Relaxed structures: PdAgZnIn

Films of PdAgZnIn with (110) faces were cut to different thicknesses. Each has the bulk's composition, and bare surfaces. The in-plane lattice was held at the bulk's, and all atoms relaxed.

PdAgZnIn (F-43m), relaxed in GAM (VASP):
{"group": "F-43m", "cell": {"a": 6.585}, "sites": [["Ag", "4b", 0, 0, 0.5], ["In", "4d", 0.25, 0.25, 0.75], ["Pd", "4a", 0, 0, 0], ["Zn", "4c", 0.25, 0.25, 0.25]]}

The (110) surface of PdAgZnIn (F-43m), 4.5 Å film, relaxed in r2SCAN (VASP):
8
Lattice="6.4342 0 0 0 4.5497 0 0 0 15.2574" pbc="T T F"
In 1.771 0 6.208
Ag 6.29 2.275 6.414
Zn 4.695 0 6.635
Pd 3.331 2.275 6.838
Pd 0.114 0 8.42
Zn 1.478 2.275 8.622
Ag 3.073 0 8.843
In 4.988 2.275 9.05

The (110) surface of PdAgZnIn (F-43m), 4.5 Å film, relaxed in PBEsol (VASP):
8
Lattice="6.3844 0 0 0 4.5145 0 0 0 15.2574" pbc="T T F"
In 1.735 0 6.218
Ag 6.254 2.257 6.451
Zn 4.675 0 6.614
Pd 3.297 2.257 6.814
Pd 0.104 0 8.443
Zn 1.483 2.257 8.644
Ag 3.062 0 8.806
In 4.927 2.257 9.04

The (110) surface of PdAgZnIn (F-43m), 4.5 Å film, relaxed in GAM (VASP):
8
Lattice="6.5844 0 0 0 4.6558 0 0 0 15.2574" pbc="T T F"
In 1.76 0 6.241
Ag 6.458 2.328 6.363
Zn 4.847 0 6.64
Pd 3.396 2.328 6.657
Pd 0.103 0 8.6
Zn 1.555 2.328 8.618
Ag 3.166 0 8.895
In 5.052 2.328 9.017

The (110) surface of PdAgZnIn (F-43m), 6.8 Å film, relaxed in r2SCAN (VASP):
12
Lattice="6.4342 0 0 0 4.5497 0 0 0 17.5149" pbc="T T F"
In 1.664 0 6.197
Ag 6.412 2.275 6.362
Zn 4.784 0 6.615
Pd 3.202 2.275 6.739
Pd 0.138 0 8.757
Ag 3.065 0 8.757
Zn 1.527 2.275 8.757
In 4.966 2.275 8.757
Pd 3.202 2.275 10.776
Zn 4.784 0 10.9
Ag 6.412 2.275 11.153
In 1.664 0 11.318

The (110) surface of PdAgZnIn (F-43m), 6.8 Å film, relaxed in PBEsol (VASP):
12
Lattice="6.3844 0 0 0 4.5145 0 0 0 17.5149" pbc="T T F"
In 1.644 0 6.227
Ag 6.365 2.257 6.406
Zn 4.751 0 6.609
Pd 3.178 2.257 6.743
Pd 0.135 0 8.757
Ag 3.051 0 8.757
Zn 1.521 2.257 8.757
In 4.915 2.257 8.757
Pd 3.178 2.257 10.772
Zn 4.751 0 10.906
Ag 6.365 2.257 11.109
In 1.644 0 11.288

The (110) surface of PdAgZnIn (F-43m), 6.8 Å film, relaxed in GAM (VASP):
12
Lattice="6.5844 0 0 0 4.6558 0 0 0 17.5149" pbc="T T F"
In 1.7 0 6.192
Ag 6.555 2.328 6.326
Zn 4.903 0 6.544
Pd 3.295 2.328 6.601
Pd 0.111 0 8.757
Ag 3.174 0 8.757
Zn 1.584 2.328 8.757
In 5.024 2.328 8.757
Pd 3.295 2.328 10.914
Zn 4.903 0 10.971
Ag 6.555 2.328 11.189
In 1.7 0 11.323

The (110) surface of PdAgZnIn (F-43m), 9.0 Å film, relaxed in r2SCAN (VASP):
16
Lattice="6.4342 0 0 0 4.5497 0 0 0 19.7723" pbc="T T F"
Ag 6.284 2.275 6.015
In 1.503 0 6.329
Zn 4.762 0 6.405
Pd 3.179 2.275 6.667
In 5.092 2.275 8.541
Ag 3.214 0 8.688
Zn 1.55 2.275 8.675
Pd 0.153 0 9.13
Pd 3.37 2.275 10.643
Zn 4.767 0 11.097
Ag 6.431 2.275 11.084
In 1.875 0 11.231
Pd 6.396 0 13.106
Zn 1.545 2.275 13.367
In 4.72 2.275 13.444
Ag 3.067 0 13.757

The (110) surface of PdAgZnIn (F-43m), 9.0 Å film, relaxed in PBEsol (VASP):
16
Lattice="6.3844 0 0 0 4.5145 0 0 0 19.7723" pbc="T T F"
Ag 6.262 2.257 6.106
In 1.509 0 6.356
Zn 4.744 0 6.458
Pd 3.153 2.257 6.681
In 5.021 2.257 8.572
Ag 3.184 0 8.71
Zn 1.535 2.257 8.681
Pd 0.13 0 9.107
Pd 3.323 2.257 10.665
Zn 4.727 0 11.091
Ag 6.376 2.257 11.062
In 1.829 0 11.2
Pd 6.345 0 13.092
Zn 1.552 2.257 13.315
In 4.701 2.257 13.417
Ag 3.07 0 13.666

The (110) surface of PdAgZnIn (F-43m), 9.0 Å film, relaxed in GAM (VASP):
16
Lattice="6.5844 0 0 0 4.6558 0 0 0 19.7723" pbc="T T F"
In 1.697 0 6.196
Ag 6.558 2.328 6.265
Zn 4.9 0 6.481
Pd 3.283 2.328 6.52
Ag 3.243 0 8.731
Zn 1.617 2.328 8.692
In 4.985 2.328 8.671
Pd 0.053 0 8.78
Pd 3.345 2.328 10.992
Ag 6.536 2.328 11.041
In 1.693 0 11.101
Zn 4.909 0 11.081
Pd 6.576 0 13.253
Zn 1.608 2.328 13.291
Ag 3.266 0 13.507
In 4.989 2.328 13.576
